Relaxed structures: LaSbO4

Films of LaSbO4 with (001) faces were cut to different thicknesses. Each has the bulk's composition, and bare surfaces. Indices refer to the conventional cell of the ordered crystal (I41/a). The in-plane lattice was held at the bulk's, and all atoms relaxed.

The (001) surface of LaSbO4 (I41/a), 5.8 Å film, relaxed in HSE06 (VASP):
12
Lattice="5.4155 0 0 0 5.4155 0 0 0 17.925" pbc="T T F"
O 3.964 1.04 6.582
O 1.452 4.375 6.582
Sb 2.708 0 7.508
La 0 2.708 7.514
O 1.72 1.345 8.441
O 3.695 4.071 8.441
O 4.428 1.345 9.483
O 0.988 4.071 9.483
Sb 0 0 10.417
La 2.708 2.708 10.411
O 1.256 1.04 11.343
O 4.159 4.375 11.343

The (001) surface of LaSbO4 (I41/a), 5.8 Å film, relaxed in PBEsol (Quantum ESPRESSO):
12
Lattice="5.4076 0 0 0 5.4076 0 0 0 17.925" pbc="T T F"
O 3.952 1.049 6.59
O 1.456 4.359 6.59
Sb 2.704 0 7.545
La 0 2.704 7.507
O 1.687 1.35 8.478
O 3.721 4.058 8.478
O 4.39 1.35 9.447
O 1.017 4.058 9.447
Sb 0 0 10.38
La 2.704 2.704 10.418
O 1.248 1.049 11.335
O 4.159 4.359 11.335

The (001) surface of LaSbO4 (I41/a), 5.8 Å film, relaxed in r2SCAN (VASP):
12
Lattice="5.4243 0 0 0 5.4243 0 0 0 17.925" pbc="T T F"
O 3.962 1.04 6.587
O 1.463 4.385 6.587
Sb 2.712 0 7.535
La 0 2.712 7.495
O 1.707 1.346 8.462
O 3.718 4.079 8.462
O 4.419 1.346 9.463
O 1.005 4.079 9.463
Sb 0 0 10.39
La 2.712 2.712 10.43
O 1.25 1.04 11.338
O 4.175 4.385 11.338

The (001) surface of LaSbO4 (I41/a), 8.7 Å film, relaxed in HSE06 (VASP):
18
Lattice="5.4155 0 0 0 5.4155 0 0 0 20.8183" pbc="T T F"
O 3.96 1.047 6.553
O 1.456 4.369 6.553
Sb 2.708 0 7.476
La 0 2.708 7.503
O 1.736 1.33 8.444
O 3.679 4.086 8.444
O 4.516 1.36 9.447
O 0.9 4.056 9.447
Sb 0 0 10.409
La 2.708 2.708 10.409
O 1.36 0.9 11.371
O 4.056 4.516 11.371
O 4.086 1.736 12.375
O 1.33 3.679 12.375
La 2.708 0 13.315
Sb 0 2.708 13.343
O 1.047 1.456 14.265
O 4.369 3.96 14.265

The (001) surface of LaSbO4 (I41/a), 8.7 Å film, relaxed in PBEsol (Quantum ESPRESSO):
18
Lattice="5.4076 0 0 0 5.4076 0 0 0 20.8183" pbc="T T F"
O 3.95 1.057 6.57
O 1.458 4.351 6.57
Sb 2.704 0 7.517
La 0 2.704 7.51
O 1.708 1.337 8.486
O 3.7 4.071 8.486
O 4.482 1.354 9.429
O 0.925 4.054 9.429
Sb 0 0 10.409
La 2.704 2.704 10.409
O 1.354 0.925 11.389
O 4.054 4.482 11.389
O 4.071 1.708 12.332
O 1.337 3.7 12.332
La 2.704 0 13.308
Sb 0 2.704 13.301
O 1.057 1.458 14.248
O 4.351 3.95 14.248

The (001) surface of LaSbO4 (I41/a), 8.7 Å film, relaxed in r2SCAN (VASP):
18
Lattice="5.4243 0 0 0 5.4243 0 0 0 20.8183" pbc="T T F"
O 3.963 1.045 6.557
O 1.461 4.379 6.557
Sb 2.712 0 7.495
La 0 2.712 7.489
O 1.732 1.335 8.458
O 3.693 4.089 8.458
O 4.514 1.354 9.436
O 0.911 4.07 9.436
Sb 0 0 10.409
La 2.712 2.712 10.409
O 1.354 0.911 11.382
O 4.07 4.514 11.382
O 4.089 1.732 12.361
O 1.335 3.693 12.361
La 2.712 0 13.329
Sb 0 2.712 13.323
O 1.045 1.461 14.262
O 4.379 3.963 14.262

The (001) surface of LaSbO4 (I41/a), 11.6 Å film, relaxed in HSE06 (VASP):
24
Lattice="5.4155 0 0 0 5.4155 0 0 0 23.7116" pbc="T T F"
O 3.952 1.051 6.532
O 1.463 4.365 6.532
Sb 2.708 0 7.46
La 0 2.708 7.476
O 1.727 1.321 8.431
O 3.689 4.094 8.431
O 4.51 1.363 9.414
O 0.905 4.053 9.414
Sb 0 0 10.365
La 2.708 2.708 10.398
O 1.345 0.877 11.364
O 4.07 4.538 11.364
O 4.07 1.831 12.347
O 1.345 3.585 12.347
La 2.708 0 13.314
Sb 0 2.708 13.347
O 0.905 1.345 14.297
O 4.51 4.071 14.297
O 3.689 1.386 15.281
O 1.727 4.029 15.281
La 0 0 16.236
Sb 2.708 2.708 16.251
O 1.463 1.657 17.18
O 3.952 3.759 17.18

The (001) surface of LaSbO4 (I41/a), 11.6 Å film, relaxed in PBEsol (Quantum ESPRESSO):
24
Lattice="5.4076 0 0 0 5.4076 0 0 0 23.7116" pbc="T T F"
O 3.938 1.064 6.563
O 1.47 4.343 6.563
Sb 2.704 0 7.517
La 0 2.704 7.498
O 1.694 1.325 8.49
O 3.714 4.083 8.49
O 4.473 1.359 9.407
O 0.935 4.048 9.407
Sb 0 0 10.369
La 2.704 2.704 10.414
O 1.341 0.897 11.389
O 4.067 4.51 11.389
O 4.067 1.806 12.323
O 1.341 3.601 12.323
La 2.704 0 13.298
Sb 0 2.704 13.342
O 0.935 1.344 14.304
O 4.473 4.063 14.304
O 3.714 1.379 15.222
O 1.694 4.028 15.222
La 0 0 16.213
Sb 2.704 2.704 16.195
O 1.47 1.639 17.149
O 3.938 3.768 17.149

The (001) surface of LaSbO4 (I41/a), 11.6 Å film, relaxed in r2SCAN (VASP):
24
Lattice="5.4243 0 0 0 5.4243 0 0 0 23.7116" pbc="T T F"
O 3.951 1.052 6.538
O 1.473 4.372 6.538
Sb 2.712 0 7.485
La 0 2.712 7.466
O 1.718 1.323 8.452
O 3.706 4.101 8.452
O 4.505 1.36 9.405
O 0.919 4.064 9.405
Sb 0 0 10.359
La 2.712 2.712 10.405
O 1.341 0.883 11.371
O 4.083 4.542 11.371
O 4.083 1.829 12.341
O 1.341 3.595 12.341
La 2.712 0 13.306
Sb 0 2.712 13.353
O 0.919 1.352 14.306
O 4.505 4.073 14.306
O 3.706 1.389 15.26
O 1.718 4.035 15.26
La 0 0 16.245
Sb 2.712 2.712 16.227
O 1.473 1.66 17.173
O 3.951 3.764 17.173
